Relaxed structures: YSc2InN4

Films of YSc2InN4 with (100) faces were cut to different thicknesses. Each has the bulk's composition, and bare surfaces. Indices refer to the conventional cell of the ordered crystal (I4/mmm). On the tetragonal axes of the simpler crystal in which Y and In aren't told apart, (100) is of the type {110}. The in-plane lattice was held at the bulk's, and all atoms relaxed.

The (100) surface of YSc2InN4 (I4/mmm), 4.6 Å film, relaxed in r2SCAN (VASP):
16
Lattice="9.2668 0 0 0 4.6728 0 0 0 15.3205" pbc="T T F"
N 4.633 0 6.279
Y 4.633 2.336 6.307
Sc 2.238 0 6.597
Sc 7.029 0 6.597
N 2.284 2.336 6.632
N 6.983 2.336 6.632
N 0 0 6.655
In 0 2.336 6.734
In 4.633 0 8.586
N 2.35 0 8.688
N 6.917 0 8.688
Sc 2.395 2.336 8.723
N 4.633 2.336 8.665
Sc 6.871 2.336 8.723
Y 0 0 9.014
N 0 2.336 9.042

The (100) surface of YSc2InN4 (I4/mmm), 7.0 Å film, relaxed in r2SCAN (VASP):
24
Lattice="9.2668 0 0 0 4.6728 0 0 0 17.641" pbc="T T F"
N 0 0 6.462
N 4.633 0 6.457
In 0 2.336 6.515
Y 4.633 2.336 6.458
Sc 2.298 0 6.604
Sc 6.969 0 6.604
N 2.301 2.336 6.605
N 6.965 2.336 6.605
Y 0 0 8.82
N 2.309 0 8.82
In 4.633 0 8.82
N 6.957 0 8.82
N 0 2.336 8.82
Sc 2.303 2.336 8.82
N 4.633 2.336 8.82
Sc 6.964 2.336 8.82
Sc 2.298 0 11.037
Sc 6.969 0 11.037
N 2.301 2.336 11.036
N 6.965 2.336 11.036
In 0 2.336 11.126
N 0 0 11.179
N 4.633 0 11.184
Y 4.633 2.336 11.183

The (100) surface of YSc2InN4 (I4/mmm), 9.3 Å film, relaxed in r2SCAN (VASP):
32
Lattice="9.2668 0 0 0 4.6728 0 0 0 19.9615" pbc="T T F"
N 4.633 0 6.38
Y 4.633 2.336 6.385
N 0 0 6.491
Sc 2.262 0 6.608
Sc 7.005 0 6.608
In 0 2.336 6.553
N 2.283 2.336 6.625
N 6.984 2.336 6.625
In 4.633 0 8.712
N 4.633 2.336 8.717
N 2.306 0 8.775
N 6.96 0 8.775
Sc 2.299 2.336 8.787
Sc 6.968 2.336 8.787
Y 0 0 8.901
N 0 2.336 8.909
N 4.633 0 11.052
Y 4.633 2.336 11.061
N 0 0 11.244
Sc 2.334 0 11.174
Sc 6.932 0 11.174
In 0 2.336 11.249
N 2.327 2.336 11.186
N 6.94 2.336 11.186
N 2.35 0 13.337
N 6.916 0 13.337
In 4.633 0 13.409
Sc 2.371 2.336 13.353
Sc 6.895 2.336 13.353
N 4.633 2.336 13.47
Y 0 0 13.576
N 0 2.336 13.582

The (100) surface of YSc2InN4 (I4/mmm), 11.6 Å film, relaxed in r2SCAN (VASP):
40
Lattice="9.2668 0 0 0 4.6728 0 0 0 22.282" pbc="T T F"
N 4.633 0 6.395
Y 4.633 2.336 6.402
N 0 0 6.453
In 0 2.336 6.524
Sc 2.281 0 6.598
Sc 6.986 0 6.598
N 2.292 2.336 6.617
N 6.974 2.336 6.617
In 4.633 0 8.738
N 4.633 2.336 8.745
Y 0 0 8.838
N 2.322 0 8.796
N 6.945 0 8.796
Sc 2.319 2.336 8.805
Sc 6.948 2.336 8.805
N 0 2.336 8.85
N 0 0 11.141
Sc 2.345 0 11.141
N 4.633 0 11.141
Sc 6.922 0 11.141
In 0 2.336 11.141
N 2.326 2.336 11.141
Y 4.633 2.336 11.141
N 6.941 2.336 11.141
Y 0 0 13.444
N 0 2.336 13.432
N 2.322 0 13.486
In 4.633 0 13.544
N 6.945 0 13.486
Sc 2.319 2.336 13.477
N 4.633 2.336 13.537
Sc 6.948 2.336 13.477
Sc 2.281 0 15.684
Sc 6.986 0 15.684
N 2.292 2.336 15.665
N 6.974 2.336 15.665
N 0 0 15.829
In 0 2.336 15.758
N 4.633 0 15.887
Y 4.633 2.336 15.88
